Relaxed structures: GaAlS3

In GaAlS3, a fraction x of the S atoms was replaced by Te. Every composition used one cell of 10 atoms with 6 of these sites, and the atoms and the lattice relaxed.

GaAlS3 (Cmc21), relaxed in LDA (VASP):
{"group": "Cmc2_1", "cell": {"a": 3.569, "b": 18.151, "c": 5.816}, "sites": [["Al", "4a", 0, 0.3301, 0.9396], ["Ga", "4a", 0, 0.117, 0], ["S", "4a", 0, 0.1086, 0.6217], ["S", "4a", 0, 0.2267, 0.2036], ["S", "4a", 0, 0.4345, 0.6745]]}

GaAlS3 (Cmc21), relaxed in SCAN+rVV10 (VASP):
{"group": "Cmc2_1", "cell": {"a": 3.593, "b": 18.514, "c": 5.862}, "sites": [["Al", "4a", 0, 0.3293, 0.5608], ["Ga", "4a", 0, 0.1181, 0.4996], ["S", "4a", 0, 0.1117, 0.8768], ["S", "4a", 0, 0.2262, 0.2972], ["S", "4a", 0, 0.4323, 0.8262]]}

GaAlS3 (Cmc21), relaxed in HSE06+D3(BJ) (our DFT code):
{"group": "Cmc2_1", "cell": {"a": 3.571, "b": 18.052, "c": 5.822}, "sites": [["Al", "4a", 0, 0.3302, 0.9392], ["Ga", "4a", 0, 0.1165, 0.9998], ["S", "4a", 0, 0.1092, 0.6218], ["S", "4a", 0, 0.2268, 0.2042], ["S", "4a", 0, 0.4348, 0.6744]]}

GaAlTeS2 (Cmc21), relaxed in rVV10 (our DFT code):
{"group": "Cmc2_1", "cell": {"a": 3.876, "b": 19.166, "c": 6.367}, "sites": [["Al", "4a", 0, 0.3242, 0.5714], ["Ga", "4a", 0, 0.1251, 0.4865], ["S", "4a", 0, 0.2316, 0.2963], ["S", "4a", 0, 0.4204, 0.8247], ["Te", "4a", 0, 0.0971, 0.8818]]}

GaAlTeS2 (Cmc21), relaxed in HSE06+D3(BJ) (our DFT code):
{"group": "Cmc2_1", "cell": {"a": 3.761, "b": 18.586, "c": 6.204}, "sites": [["Al", "4a", 0, 0.3243, 0.5746], ["Ga", "4a", 0, 0.1244, 0.4854], ["S", "4a", 0, 0.2319, 0.2937], ["S", "4a", 0, 0.4224, 0.8258], ["Te", "4a", 0, 0.097, 0.8811]]}

GaAlTeS2 (Cmc21), relaxed in LDA (CP2K):
{"group": "Cmc2_1", "cell": {"a": 3.767, "b": 18.819, "c": 6.218}, "sites": [["Al", "4a", 0, 0.3239, 0.926], ["Ga", "4a", 0, 0.1262, 0.0144], ["S", "4a", 0, 0.2319, 0.2063], ["S", "4a", 0, 0.4207, 0.6745], ["Te", "4a", 0, 0.0977, 0.6182]]}

Ga2Al2Te3S3 (Cm), relaxed in LDA (VASP):
{"group": "Cm", "cell": {"a": 19.729, "b": 3.846, "c": 6.124, "beta": 92.18}, "sites": [["Al", "2a", 0.1671, 0.5, 0.5692], ["Al", "2a", 0.3266, 0, 0.0237], ["Ga", "2a", 0.1268, 0, 0.0205], ["Ga", "2a", 0.3856, 0.5, 0.5062], ["S", "2a", 0.1172, 0, 0.3832], ["S", "2a", 0.2215, 0, 0.8012], ["S", "2a", 0.3795, 0.5, 0.8702], ["Te", "2a", 0.0592, 0.5, 0.8367], ["Te", "2a", 0.2701, 0.5, 0.2902], ["Te", "2a", 0.4463, 0, 0.3201]]}

Ga2Al2Te3S3 (Cm), relaxed in SCAN+rVV10 (VASP):
{"group": "Cm", "cell": {"a": 20.35, "b": 3.87, "c": 6.182, "beta": 91.55}, "sites": [["Al", "2a", 0.1687, 0.5, 0.569], ["Al", "2a", 0.3234, 0, 0.0218], ["Ga", "2a", 0.1277, 0, 0.0204], ["Ga", "2a", 0.3851, 0.5, 0.5037], ["S", "2a", 0.1214, 0, 0.383], ["S", "2a", 0.2211, 0, 0.8039], ["S", "2a", 0.3742, 0.5, 0.8666], ["Te", "2a", 0.063, 0.5, 0.838], ["Te", "2a", 0.2718, 0.5, 0.2956], ["Te", "2a", 0.4436, 0, 0.3192]]}

Ga2Al2Te3S3 (Cm), relaxed in HSE06+D3(BJ) (our DFT code):
{"group": "Cm", "cell": {"a": 19.539, "b": 3.832, "c": 6.121, "beta": 92.12}, "sites": [["Al", "2a", 0.1732, 0.5, 0.9748], ["Al", "2a", 0.3334, 0, 0.431], ["Ga", "2a", 0.1136, 0, 0.4929], ["Ga", "2a", 0.3734, 0.5, 0.9798], ["S", "2a", 0.1206, 0, 0.1296], ["S", "2a", 0.278, 0.5, 0.2], ["S", "2a", 0.3833, 0.5, 0.6169], ["Te", "2a", 0.053, 0.5, 0.6808], ["Te", "2a", 0.23, 0, 0.7091], ["Te", "2a", 0.4415, 0, 0.1639]]}

Ga2Al2Te5S (Cm), relaxed in rVV10 (our DFT code):
{"group": "Cm", "cell": {"a": 21.275, "b": 4.109, "c": 6.723, "beta": 92.26}, "sites": [["Al", "2a", 0.1723, 0.5, 0.4214], ["Al", "2a", 0.3069, 0, 0.9974], ["Ga", "2a", 0.1258, 0, 0.9908], ["Ga", "2a", 0.3878, 0.5, 0.528], ["S", "2a", 0.2197, 0, 0.2009], ["Te", "2a", 0.0664, 0.5, 0.1509], ["Te", "2a", 0.1099, 0, 0.6041], ["Te", "2a", 0.273, 0.5, 0.701], ["Te", "2a", 0.3839, 0.5, 0.1281], ["Te", "2a", 0.4542, 0, 0.6561]]}

Ga2Al2Te5S (Cm), relaxed in HSE06+D3(BJ) (our DFT code) (doubtful: this method may have relaxed the cell to another structure than the given one):
{"group": "Cm", "cell": {"a": 19.881, "b": 4.012, "c": 6.507, "beta": 91.77}, "sites": [["Al", "2a", 0.1721, 0.5, 0.5891], ["Al", "2a", 0.3217, 0, 0.0408], ["Ga", "2a", 0.1292, 0, 0.004], ["Ga", "2a", 0.3832, 0.5, 0.4815], ["S", "2a", 0.2249, 0, 0.8036], ["Te", "2a", 0.0641, 0.5, 0.8392], ["Te", "2a", 0.1062, 0, 0.3879], ["Te", "2a", 0.2661, 0.5, 0.2899], ["Te", "2a", 0.3909, 0.5, 0.8715], ["Te", "2a", 0.4415, 0, 0.3138]]}

Ga2Al2Te5S (Cm), relaxed in LDA (CP2K) (doubtful: this method may have relaxed the cell to another structure than the given one):
{"group": "Cm", "cell": {"a": 20.213, "b": 4.037, "c": 6.547, "beta": 91.61}, "sites": [["Al", "2a", 0.1791, 0.5, 0.9622], ["Al", "2a", 0.3273, 0, 0.4116], ["Ga", "2a", 0.1186, 0, 0.5204], ["Ga", "2a", 0.3692, 0.5, 0.9935], ["S", "2a", 0.2753, 0.5, 0.1949], ["Te", "2a", 0.0606, 0.5, 0.6867], ["Te", "2a", 0.1101, 0, 0.1301], ["Te", "2a", 0.2337, 0, 0.712], ["Te", "2a", 0.3929, 0.5, 0.6099], ["Te", "2a", 0.4331, 0, 0.1577]]}

GaAlTe3 (Cmc21), relaxed in SCAN+rVV10 (VASP):
{"group": "Cmc2_1", "cell": {"a": 4.106, "b": 21.183, "c": 6.725}, "sites": [["Al", "4a", 0, 0.3317, 0.9366], ["Ga", "4a", 0, 0.1219, 0.0032], ["Te", "4a", 0, 0.1059, 0.6227], ["Te", "4a", 0, 0.2287, 0.2065], ["Te", "4a", 0, 0.435, 0.6703]]}

GaAlTe3 (Cmc21), relaxed in LDA (CP2K):
{"group": "Cmc2_1", "cell": {"a": 4.075, "b": 20.792, "c": 6.67}, "sites": [["Al", "4a", 0, 0.3329, 0.936], ["Ga", "4a", 0, 0.1213, 0.0033], ["Te", "4a", 0, 0.1035, 0.6218], ["Te", "4a", 0, 0.2292, 0.2085], ["Te", "4a", 0, 0.4375, 0.6697]]}
